Relaxed structures: GaBP2

Films of GaBP2 with (11-20) faces were cut to different thicknesses. Each has the bulk's composition, and bare surfaces. Indices refer to the conventional cell of the ordered crystal (R3m). On the cubic axes of the simpler crystal in which B and Ga aren't told apart, (11-20) is of the type {110}. The in-plane lattice was held at the bulk's, and all atoms relaxed.

The (11-20) surface of GaBP2 (R3m), 5.2 Å film, relaxed in LDA (VASP):
12
Lattice="6.1602 -0.0006 0 -1.9748 5.7102 0 0 0 16.4879" pbc="T T F"
P 3.344 2.404 6.164
Ga 3.063 0.242 6.657
P -0.878 4.754 7.121
B 4.816 2.879 7.294
P -0.029 1.895 8.244
Ga 2.209 2.598 8.244
P 2.335 4.926 8.244
B 4.035 5.707 8.244
B 4.816 2.879 9.194
P -0.878 4.754 9.367
Ga 3.063 0.242 9.831
P 3.344 2.404 10.324
